LaPd2Zn2 (I4/mmm)

LaPd2Zn2 was derived from LaPt2Zn2 (I4/mmm) by replacing Pt by Pd.

Our DFT code relaxed the cell in r2SCAN, with our DFT code's soft PAW datasets, plane waves to 500 eV, Gaussian smearing of 0.1 eV. A copy was also relaxed with the hybrid HSE06 (our DFT code), PBEsol (our DFT code) and the machine-learned potential MACE-MPA-0.

Computing times, on virtual CPUs of a shared AMD EPYC server
Method | k-points | One run
r2SCAN (our DFT code) | 9×9×9 | 37 s on 1 CPU
PBEsol (our DFT code) | 9×9×9 | 25 s on 1 CPU
LAK (VASP) | 9×9×9 | not given
HSE06 (our DFT code) | 7×7×7 | 33 s on 4 CPUs
MACE-MPA-0 | n/a | under 1 s on 1 CPU
One run is the wall time to compute the 5-atom cell from scratch, at fixed geometry with those k-points, plus any analysis of its bands, orbitals and charges, which differs between methods.

r2SCAN: This metal's shear constants change too much with the k-mesh or smearing to give. HSE06 tends to make a metal's bands too wide and its moments too large, so a GGA is often nearer to measurement. The density of states is a broadened average over interpolated bands, and can be 20% or more from the value at the Fermi level itself.

Property | Method and value
Formation energy (eV/atom) | r2SCAN gives −0.669, HSE06 gives −0.755, PBEsol gives −0.604, MACE-MPA-0 gives −0.651
Volume per atom (Å³) | r2SCAN gives 19.43, HSE06 gives 19.69, PBEsol gives 18.89, MACE-MPA-0 gives 19.89
Bulk modulus (GPa) | r2SCAN gives 96, HSE06 gives 90, PBEsol gives 100, MACE-MPA-0 gives 77
Density of states at E_F (states/eV per atom) | r2SCAN gives 0.46, HSE06 gives 0.40, PBEsol gives 0.47
Shear modulus (GPa) | HSE06 gives 17, MACE-MPA-0 gives 19
Debye temperature from elasticity (K) | HSE06 gives 180, MACE-MPA-0 gives 188
Highest phonon at Γ (cm⁻¹) | HSE06 gives 172, PBEsol gives 191, MACE-MPA-0 gives 164

It has no band gap in r2SCAN. It has none in HSE06 either.

At 0 K, PBEsol finds no imaginary vibration at the zone centre.

Tetragonal, I4/mmm (No. 139), with a = 4.120 Å, c = 11.447 Å
Zn 4d (0, 1/2, 1/4)
La 2a (0, 0, 0)
Pd 4e (0, 0, 0.3825)